Relaxed structures: Mg4CdSSe4

In Mg4CdSSe4, every Mg atom was replaced by Be or Hg. Each began in the structure of Mg4CdSSe4, and the atoms and the lattice relaxed within its symmetry.

Mg4CdSSe4 (Imm2), relaxed in r2SCAN (VASP):
{"group": "Imm2", "cell": {"a": 4.194, "b": 20.915, "c": 5.918}, "sites": [["Cd", "2a", 0, 0, 0.9852], ["Mg", "4d", 0, 0.2011, 0.0027], ["Mg", "4d", 0, 0.4028, 0.0048], ["S", "2b", 0, 0.5, 0.2344], ["Se", "4d", 0, 0.1013, 0.2552], ["Se", "4d", 0, 0.3015, 0.2525]]}

Mg4CdSSe4 (Imm2), relaxed in PBEsol (VASP):
{"group": "Imm2", "cell": {"a": 4.186, "b": 20.894, "c": 5.899}, "sites": [["Cd", "2a", 0, 0, 0.9849], ["Mg", "4d", 0, 0.2009, 0.0026], ["Mg", "4d", 0, 0.4033, 0.0051], ["S", "2b", 0, 0.5, 0.2387], ["Se", "4d", 0, 0.1006, 0.254], ["Se", "4d", 0, 0.3017, 0.2514]]}

Mg4CdSSe4 (Imm2), relaxed in vdW-DF2 (VASP):
{"group": "Imm2", "cell": {"a": 4.288, "b": 21.366, "c": 6.055}, "sites": [["Cd", "2a", 0, 0, 0.0133], ["Mg", "4d", 0, 0.2015, 0.998], ["Mg", "4d", 0, 0.4026, 0.9948], ["S", "2b", 0, 0.5, 0.7732], ["Se", "4d", 0, 0.1028, 0.7423], ["Se", "4d", 0, 0.3015, 0.7467]]}

Be4CdSSe4 (Imm2), relaxed in r2SCAN (VASP):
{"group": "Imm2", "cell": {"a": 3.723, "b": 18.686, "c": 5.347}, "sites": [["Be", "4d", 0, 0.2052, 0.0084], ["Be", "4d", 0, 0.3983, 0.0027], ["Cd", "2a", 0, 0, 0.9869], ["S", "2b", 0, 0.5, 0.1718], ["Se", "4d", 0, 0.1127, 0.2701], ["Se", "4d", 0, 0.3018, 0.2644]]}

Be4CdSSe4 (Imm2), relaxed in PBEsol (VASP):
{"group": "Imm2", "cell": {"a": 3.698, "b": 18.558, "c": 5.307}, "sites": [["Be", "4d", 0, 0.2055, 0.0076], ["Be", "4d", 0, 0.3983, 0.0031], ["Cd", "2a", 0, 0, 0.9871], ["S", "2b", 0, 0.5, 0.1721], ["Se", "4d", 0, 0.1129, 0.2703], ["Se", "4d", 0, 0.3019, 0.2644]]}

Be4CdSSe4 (Imm2), relaxed in vdW-DF2 (VASP):
{"group": "Imm2", "cell": {"a": 3.806, "b": 19.076, "c": 5.475}, "sites": [["Be", "4d", 0, 0.2052, 0.0098], ["Be", "4d", 0, 0.3988, 0.0024], ["Cd", "2a", 0, 0, 0.9857], ["S", "2b", 0, 0.5, 0.1664], ["Se", "4d", 0, 0.1134, 0.2716], ["Se", "4d", 0, 0.3019, 0.2651]]}

Hg4CdSSe4 (Imm2), relaxed in r2SCAN (VASP):
{"group": "Imm2", "cell": {"a": 4.338, "b": 21.688, "c": 6.121}, "sites": [["Cd", "2a", 0, 0, 0.0193], ["Hg", "4d", 0, 0.2013, 0.9923], ["Hg", "4d", 0, 0.4048, 0.9981], ["S", "2b", 0, 0.5, 0.7445], ["Se", "4d", 0, 0.0974, 0.7534], ["Se", "4d", 0, 0.3026, 0.7494]]}

Hg4CdSSe4 (Imm2), relaxed in PBEsol (VASP):
{"group": "Imm2", "cell": {"a": 4.307, "b": 21.514, "c": 6.072}, "sites": [["Cd", "2a", 0, 0, 0.9812], ["Hg", "4d", 0, 0.2007, 0.0062], ["Hg", "4d", 0, 0.4048, 0.003], ["S", "2b", 0, 0.5, 0.2557], ["Se", "4d", 0, 0.0974, 0.2474], ["Se", "4d", 0, 0.3023, 0.2499]]}

Hg4CdSSe4 (Imm2), relaxed in vdW-DF2 (VASP):
{"group": "Imm2", "cell": {"a": 4.528, "b": 22.669, "c": 6.395}, "sites": [["Cd", "2a", 0, 0, 0.0192], ["Hg", "4d", 0, 0.2012, 0.9921], ["Hg", "4d", 0, 0.4055, 0.9984], ["S", "2b", 0, 0.5, 0.7395], ["Se", "4d", 0, 0.0966, 0.7549], ["Se", "4d", 0, 0.3028, 0.7502]]}
